Relaxed structures from a DFT study of Mg on In's site in InAs (F-43m)

They can include metastable forms and reference structures, such as a clean host or a free molecule. Learned potentials proposed many of the starting structures, and made any amorphous part.

A periodic cell (As27In26Mg, charge -1), relaxed in r2SCAN+rVV10:
54
Lattice="9.1235 0 -9.1235 0 9.1235 -9.1235 9.1235 9.1235 0" pbc="T T T"
In 12.136 12.147 -18.213
In 15.221 15.226 -18.208
As 10.582 10.597 -16.788
As 13.679 13.675 -16.735
As 16.746 16.758 -16.743
In 12.136 9.177 -15.231
In 9.146 12.141 -15.237
In 15.202 12.17 -15.198
In 12.168 15.197 -15.2
In 18.213 15.229 -15.212
In 15.215 18.226 -15.219
As 10.647 7.607 -13.698
As 7.596 10.646 -13.696
As 13.689 10.629 -13.684
As 10.632 13.669 -13.697
As 16.735 13.676 -13.678
As 13.684 16.727 -13.686
In 12.165 6.095 -12.161
In 9.123 9.128 -12.174
In 6.092 12.172 -12.156
In 12.174 12.17 -12.173
In 15.202 15.2 -12.166
In 15.236 9.165 -12.133
In 18.221 12.144 -12.138
In 9.173 15.223 -12.147
In 12.158 18.228 -12.148
As 10.646 4.555 -10.649
As 7.599 7.602 -10.646
As 13.697 7.603 -10.643
As 10.644 10.645 -10.646
As 16.782 10.603 -10.589
As 4.553 10.653 -10.644
As 7.607 13.704 -10.643
As 13.686 13.679 -10.636
As 10.63 16.76 -10.621
In 15.228 12.145 -9.156
In 9.123 6.076 -9.124
In 6.074 9.129 -9.122
In 12.172 9.127 -9.121
In 9.128 12.181 -9.121
In 12.157 15.231 -9.15
Mg 9.12 18.204 -9.126
As 7.594 4.555 -7.604
As 4.55 7.609 -7.596
As 10.643 7.598 -7.602
As 7.605 10.644 -7.602
As 13.689 10.65 -7.602
As 10.644 13.705 -7.601
In 3.036 3.048 -6.084
In 6.089 6.097 -6.082
In 9.123 9.122 -6.068
As 4.563 4.565 -4.562
As 10.646 10.645 -4.553
As 7.605 7.599 -4.541

A periodic cell (As64In63Mg, charge -1), relaxed in r2SCAN+rVV10:
128
Lattice="-12.1647 0 12.1647 0 12.1647 12.1647 -12.1647 12.1647 0" pbc="T T T"
As -10.644 10.646 4.548
As -13.688 13.686 4.548
As -4.562 4.563 4.561
As -7.604 7.606 4.561
In -6.082 6.085 6.083
In -15.207 9.123 6.082
In -9.13 9.133 6.075
In -12.166 12.167 6.067
In -15.2 15.202 6.077
As -7.603 4.563 7.603
As -10.644 7.604 7.601
As -4.559 7.605 7.604
As -13.683 10.648 7.601
As -7.602 10.645 7.602
As -16.728 13.687 7.601
As -10.648 13.684 7.601
As -13.686 16.729 7.602
In -9.129 6.079 9.129
In -18.248 9.123 9.124
In -12.167 9.123 9.122
In -6.075 9.131 9.13
In -15.208 12.165 9.123
In -9.123 12.168 9.122
In -18.252 15.202 9.13
In -12.163 15.209 9.123
In -15.198 18.257 9.131
As -10.643 4.55 10.643
As -13.683 7.601 10.646
As -7.601 7.603 10.644
As -16.729 10.648 10.647
As -10.645 10.645 10.644
As -4.548 10.644 10.645
As -19.78 13.688 10.644
As -13.685 13.686 10.644
As -7.601 13.683 10.647
As -16.726 16.729 10.643
As -10.646 16.73 10.647
As -13.684 19.783 10.645
In -12.166 6.068 12.165
In -15.207 9.123 12.163
In -9.123 9.122 12.166
In -18.261 12.167 12.165
In -12.165 12.166 12.165
In -6.068 12.165 12.165
In -21.311 15.185 12.198
In -15.206 15.209 12.167
In -9.122 15.208 12.164
In -18.249 18.246 12.169
In -12.164 18.264 12.166
In -15.189 21.306 12.201
Mg -12.165 24.315 12.165
As -13.688 4.55 13.686
As -16.728 7.604 13.686
As -10.647 7.601 13.683
As -19.78 10.646 13.686
As -13.685 10.644 13.685
As -7.601 10.646 13.683
As -22.842 13.651 13.651
As -16.727 13.684 13.683
As -10.644 13.686 13.686
As -4.55 13.687 13.686
As -19.768 16.725 13.683
As -13.682 16.73 13.684
As -7.602 16.729 13.687
As -16.728 19.765 13.685
As -10.644 19.785 13.686
As -13.659 22.835 13.659
In -15.201 6.079 15.2
In -18.254 9.133 15.2
In -12.163 9.123 15.207
In -6.082 9.123 15.206
In -21.309 12.202 15.186
In -15.206 12.168 15.208
In -9.122 12.164 15.208
In -24.299 15.184 15.182
In -18.25 15.207 15.206
In -12.166 15.208 15.208
In -6.077 15.202 15.2
In -21.29 18.243 15.206
In -15.207 18.248 15.208
In -9.13 18.257 15.2
In -12.2 21.307 15.191
In -15.19 24.297 15.187
As -13.686 7.603 16.728
As -16.726 10.645 16.728
As -10.646 10.646 16.729
As -19.767 13.685 16.728
As -13.681 13.684 16.73
As -7.601 13.687 16.728
As -22.813 16.724 16.724
As -16.726 16.724 16.727
As -10.642 16.729 16.728
As -19.769 19.766 16.725
As -13.685 19.765 16.73
As -16.728 22.809 16.727
In -18.247 12.169 18.247
In -21.29 15.207 18.244
In -24.326 18.245 18.245
In -18.247 18.246 18.247
In -12.169 18.246 18.249
In -21.287 21.287 18.249
In -18.247 24.325 18.247
In -15.198 9.132 18.255
In -12.164 12.165 18.263
In -15.206 15.206 18.251
In -9.129 15.202 18.253
As -13.683 10.643 19.783
As -16.726 13.682 19.768
As -10.642 13.686 19.781
As -19.767 16.724 19.767
As -13.682 16.725 19.77
As -22.808 19.764 19.765
As -16.726 19.766 19.768
As -19.766 22.809 19.767
In -15.184 12.199 21.31
In -18.244 15.205 21.288
In -12.197 15.184 21.311
In -21.286 18.248 21.288
In -15.206 18.244 21.288
In -24.291 21.305 21.306
In -21.304 24.298 21.307
As -13.651 13.651 22.843
As -16.726 16.725 22.811
As -19.765 19.766 22.81
As -22.834 22.836 22.836
In -15.185 15.184 24.295
In -18.245 18.246 24.326
In -21.303 21.308 24.296

A periodic cell (As27In26Mg, charge -1), relaxed in HSE06:
54
Lattice="9.1235 0 -9.1235 0 9.1235 -9.1235 9.1235 9.1235 0" pbc="T T T"
In 12.139 12.145 -18.218
In 15.219 15.222 -18.209
As 10.595 10.607 -16.776
As 13.678 13.674 -16.733
As 16.738 16.75 -16.737
In 12.139 9.168 -15.23
In 9.148 12.143 -15.233
In 15.202 12.169 -15.199
In 12.167 15.198 -15.203
In 18.213 15.225 -15.214
In 15.215 18.225 -15.217
As 10.644 7.606 -13.696
As 7.596 10.649 -13.693
As 13.686 10.634 -13.685
As 10.636 13.673 -13.694
As 16.733 13.677 -13.678
As 13.683 16.726 -13.685
In 12.165 6.098 -12.161
In 9.122 9.128 -12.174
In 6.09 12.174 -12.157
In 12.171 12.168 -12.171
In 15.204 15.201 -12.166
In 15.232 9.164 -12.138
In 18.221 12.144 -12.139
In 9.165 15.221 -12.15
In 12.156 18.226 -12.15
As 10.648 4.558 -10.65
As 7.602 7.604 -10.644
As 13.698 7.605 -10.641
As 10.642 10.644 -10.644
As 16.769 10.614 -10.598
As 4.556 10.651 -10.647
As 7.606 13.701 -10.641
As 13.69 13.678 -10.639
As 10.636 16.749 -10.629
In 15.227 12.146 -9.15
In 12.157 15.225 -9.152
In 9.123 6.074 -9.124
In 6.074 9.129 -9.122
In 12.173 9.126 -9.121
In 9.127 12.179 -9.12
Mg 9.12 18.205 -9.127
As 7.596 4.558 -7.599
As 4.552 7.607 -7.6
As 10.642 7.601 -7.603
As 7.605 10.644 -7.601
As 13.69 10.648 -7.6
As 10.644 13.702 -7.601
In 3.038 3.049 -6.085
In 6.086 6.097 -6.08
In 9.126 9.126 -6.069
As 4.562 4.567 -4.56
As 10.649 10.649 -4.553
As 7.606 7.603 -4.546

A periodic cell (As27In26Mg, net moment 1 μB), relaxed in HSE06:
54
Lattice="9.1235 0 -9.1235 0 9.1235 -9.1235 9.1235 9.1235 0" pbc="T T T"
In 12.14 12.155 -18.215
In 15.221 15.229 -18.203
As 10.6 10.604 -16.77
As 13.679 13.673 -16.726
As 16.738 16.745 -16.724
In 6.094 9.119 -15.21
In 12.144 9.175 -15.224
In 9.153 12.154 -15.231
In 15.203 12.175 -15.194
In 12.168 15.211 -15.2
In 18.219 15.229 -15.205
As 10.647 7.606 -13.691
As 13.689 10.632 -13.68
As 7.601 10.652 -13.687
As 10.642 13.672 -13.691
As 16.734 13.675 -13.672
As 13.687 16.726 -13.682
In 6.084 6.088 -12.162
In 12.169 6.109 -12.156
In 9.125 9.137 -12.171
In 12.175 12.176 -12.166
In 3.038 9.12 -12.148
In 15.236 9.174 -12.132
In 18.224 12.154 -12.133
In 9.17 15.23 -12.146
As 10.651 4.558 -10.645
As 7.604 7.604 -10.641
As 13.703 7.604 -10.635
As 10.646 10.644 -10.64
As 16.775 10.61 -10.592
As 4.561 10.653 -10.643
As 7.612 13.703 -10.635
As 13.696 13.675 -10.635
As 10.647 16.745 -10.627
In 3.043 6.107 -9.145
In 9.125 6.083 -9.121
In 6.078 9.138 -9.118
In 12.176 9.134 -9.119
In 9.131 12.185 -9.116
In 15.233 12.155 -9.145
Mg 9.125 18.208 -9.12
As 7.599 4.559 -7.595
As 4.558 7.607 -7.595
As 10.645 7.602 -7.6
As 7.608 10.645 -7.597
As 13.692 10.649 -7.596
As 10.648 13.701 -7.597
In 3.042 3.061 -6.079
In 6.092 6.109 -6.074
In 9.129 9.134 -6.066
As 4.566 4.57 -4.556
As 10.651 10.649 -4.55
As 7.612 7.604 -4.539
In 6.094 3.066 -3.029

A periodic cell (As27In26Mg, charge -1), relaxed in DD-RSH-CAM:
54
Lattice="9.1235 0 -9.1235 0 9.1235 -9.1235 9.1235 9.1235 0" pbc="T T T"
In 12.136 12.147 -18.213
In 15.221 15.226 -18.208
As 10.582 10.597 -16.788
As 13.679 13.675 -16.735
As 16.746 16.758 -16.743
In 12.136 9.177 -15.231
In 9.146 12.141 -15.237
In 15.202 12.17 -15.198
In 12.168 15.197 -15.2
In 18.213 15.229 -15.212
In 15.215 18.226 -15.219
As 10.647 7.607 -13.698
As 7.596 10.646 -13.696
As 13.689 10.629 -13.684
As 10.632 13.669 -13.697
As 16.735 13.676 -13.678
As 13.684 16.727 -13.686
In 12.165 6.095 -12.161
In 9.123 9.128 -12.174
In 6.092 12.172 -12.156
In 12.174 12.17 -12.173
In 15.202 15.2 -12.166
In 15.236 9.165 -12.133
In 18.221 12.144 -12.138
In 9.173 15.223 -12.147
In 12.158 18.228 -12.148
As 10.646 4.555 -10.649
As 7.599 7.602 -10.646
As 13.697 7.603 -10.643
As 10.644 10.645 -10.646
As 16.782 10.603 -10.589
As 4.553 10.653 -10.644
As 7.607 13.704 -10.643
As 13.686 13.679 -10.636
As 10.63 16.76 -10.621
In 15.228 12.145 -9.156
In 9.123 6.076 -9.124
In 6.074 9.129 -9.122
In 12.172 9.127 -9.121
In 9.128 12.181 -9.121
In 12.157 15.231 -9.15
Mg 9.12 18.204 -9.126
As 7.594 4.555 -7.604
As 4.55 7.609 -7.596
As 10.643 7.598 -7.602
As 7.605 10.644 -7.602
As 13.689 10.65 -7.602
As 10.644 13.705 -7.601
In 3.036 3.048 -6.084
In 6.089 6.097 -6.082
In 9.123 9.122 -6.068
As 4.563 4.565 -4.562
As 10.646 10.645 -4.553
As 7.605 7.599 -4.541

A periodic cell (As27In26Mg, net moment 1 μB), relaxed in DD-RSH-CAM:
54
Lattice="9.1235 0 -9.1235 0 9.1235 -9.1235 9.1235 9.1235 0" pbc="T T T"
In 12.138 12.156 -18.212
In 15.227 15.234 -18.198
As 10.587 10.596 -16.784
As 13.68 13.673 -16.731
As 16.744 16.754 -16.725
In 9.095 6.107 -15.204
In 6.091 9.122 -15.209
In 12.138 9.185 -15.227
In 9.152 12.153 -15.234
In 15.2 12.174 -15.193
In 12.169 15.208 -15.201
As 10.649 7.606 -13.694
As 13.691 10.623 -13.677
As 7.599 10.653 -13.69
As 10.636 13.671 -13.692
As 16.733 13.672 -13.673
As 13.684 16.725 -13.682
In 6.085 6.088 -12.161
In 12.171 6.109 -12.155
In 9.124 9.138 -12.174
In 12.175 12.176 -12.17
In 3.04 9.124 -12.148
In 15.245 9.178 -12.125
In 18.223 12.153 -12.132
In 9.177 15.234 -12.14
As 10.651 4.556 -10.647
As 7.604 7.604 -10.642
As 13.707 7.603 -10.636
As 10.646 10.643 -10.643
As 16.789 10.603 -10.578
As 4.559 10.655 -10.641
As 7.613 13.705 -10.634
As 13.693 13.674 -10.635
As 10.648 16.754 -10.62
In 3.046 6.111 -9.142
In 9.124 6.081 -9.122
In 6.077 9.139 -9.119
In 12.176 9.133 -9.12
In 9.132 12.184 -9.115
In 15.234 12.154 -9.148
Mg 9.126 18.2 -9.12
As 7.597 4.556 -7.596
As 4.556 7.611 -7.591
As 10.643 7.599 -7.602
As 7.606 10.644 -7.597
As 13.691 10.649 -7.599
As 10.648 13.703 -7.598
In 3.041 3.06 -6.079
In 6.093 6.109 -6.073
In 9.126 9.132 -6.066
As 4.565 4.569 -4.558
As 10.648 10.648 -4.551
As 7.612 7.601 -4.535
In 6.094 3.068 -3.028
